Computed properties of TaPd2Pt (P4/mmm)

This crystal was built from VPt3 (Pm-3m) by replacing 66.7% of the Pt by Pd in an ordered pattern, then replacing V by Ta.

We optimised the atoms and lattice with plane-wave r2SCAN in our DFT code, keeping the symmetry. We then ran r2SCAN+SOC (VASP) on the result. For comparison we relaxed it with the hybrid HSE06 (our DFT code) and PBEsol (our DFT code).

Computing times, on virtual CPUs of a shared AMD EPYC server
Method | k-points | One run
r2SCAN (our DFT code) | 10×10×9 | 41 s on 1 CPU
r2SCAN (VASP) | 10×10×9 | not given
PBEsol (our DFT code) | 10×10×9 | 24 s on 1 CPU
r2SCAN+SOC (VASP) | 10×10×9 | not given
revTPSS (VASP) | 10×10×9 | not given
MS-B86bl (VASP) | 10×10×9 | not given
HISS (our DFT code) | 8×8×7 | 66 s on 2 CPUs
HSE06 (our DFT code) | 8×8×7 | 69 s on 2 CPUs
PBEsol+DMFT (w2dynamics) | 16×16×14 | not given
One run is the wall time to compute the 4-atom cell from scratch, at fixed geometry with those k-points, plus any analysis of its bands, orbitals and charges, which differs between methods. DMFT's k-points and times are for primitive cells, which can have fewer atoms, and one run covers its bands and all the iterations of its loop.

The Fermi velocity is from interpolated bands, which at times puts it 10 to 20% too low. HSE06 tends to make a metal's bands too wide and its moments too large, so a GGA is often nearer to measurement. The density of states is a broadened average over interpolated bands, and can be 20% or more from the value at the Fermi level itself.

The crystal is tetragonal, P4/mmm (No. 123), with a = 3.909 Å, c = 4.034 Å. Its sites are Ta 1a (0, 0, 0); Pd 2e (0, 1/2, 1/2); Pt 1c (1/2, 1/2, 0).

Property | r2SCAN | HSE06 | PBEsol | r2SCAN+SOC
Formation energy (eV/atom) | −0.423 | −0.520 | −0.442 | n/a
Volume per atom (Å³) | 15.41 | 15.32 | 15.15 | n/a
Bulk modulus (GPa) | n/a | 244 | 252 | n/a
Density of states at E_F (states/eV per atom) | 1.36 | 1.06 | 1.44 | 1.22
Shear modulus (GPa) | n/a | n/a | 67 | n/a
Debye temperature from elasticity (K) | n/a | n/a | 277 | n/a
Highest phonon at Γ (cm⁻¹) | 201 | 205 | 203 | n/a
Mean Fermi velocity (10⁵ m/s) | 2.3 | 2.8 | 2.2 | n/a

It has no band gap in r2SCAN. It has none in HISS or HSE06 either. Dynamical mean-field theory (PBEsol+DMFT in w2dynamics; U = 5.1 eV and J = 0.7 eV on Pd d) describes the paramagnet at 600 K. Such results depend on U and J. The paramagnet is a Fermi liquid. It has a mass enhancement of 1.0 and no large unscreened d moment.

At 0 K, r2SCAN finds no imaginary vibration at the zone centre.